Computed properties of Co5Pd3SiGe3 (P3m1)

Co5Pd3SiGe3 was modelled from Co5Ni3SiGe3 (P3m1; itself made from Co2Ge by substitution) by replacing Ni by Pd.

PBEsol: plane-wave DFT (VASP), gave the structure
MACE-MPA-0: machine-learned potential, relaxed for itself

Computing times, on virtual CPUs of a shared server
Method | k-points | One run
PBEsol (VASP) | 9×9×3 | 4.1 min on 16 CPUs
MACE-MPA-0 | n/a | 1 s on 1 CPU
One run is the wall time to compute the 12-atom cell from scratch, at fixed geometry with those k-points, plus any analysis of its bands, orbitals and charges, which differs between methods.

A machine-learned potential finds that this structure, once disturbed, distorts and gains at least 64 meV per atom. The density of states is a broadened average over interpolated bands, and can be 20% or more from the value at the Fermi level itself. The spins were started parallel, and another order may lie lower.

Formation energy (eV/atom): PBEsol gives −0.294, MACE-MPA-0 gives −0.244
Spin moment per atom (μB): PBEsol gives 0.13
Volume per atom (Å³): PBEsol gives 12.44, MACE-MPA-0 gives 13.13
Bulk modulus (GPa): MACE-MPA-0 gives 160
Density of states within 0.4 eV of E_F (states/eV per atom): PBEsol gives 0.80

It has no band gap in PBEsol, and the states at the Fermi level are mainly Co d.

At 0 K, MACE-MPA-0 finds it unstable, with imaginary vibration in a supercell of 48 atoms (down to 49i cm⁻¹).

The crystal is trigonal (P3m1). Its primitive cell in POSCAR format:
Co5Pd3SiGe3
1.0
3.9862 0 0
-1.9931 3.4522 0
0 0 10.8485
Si Co Pd Ge
1 5 3 3
Direct
0 0 0.8641
0 0 0.088
0 0 0.6432
0.3333 0.6667 0.7484
0.3333 0.6667 0.5181
0.6667 0.3333 0.8638
0.3333 0.6667 0.2328
0.3333 0.6667 0.9792
0.6667 0.3333 0.3685
0.6667 0.3333 0.1225
0 0 0.4291
0.6667 0.3333 0.6425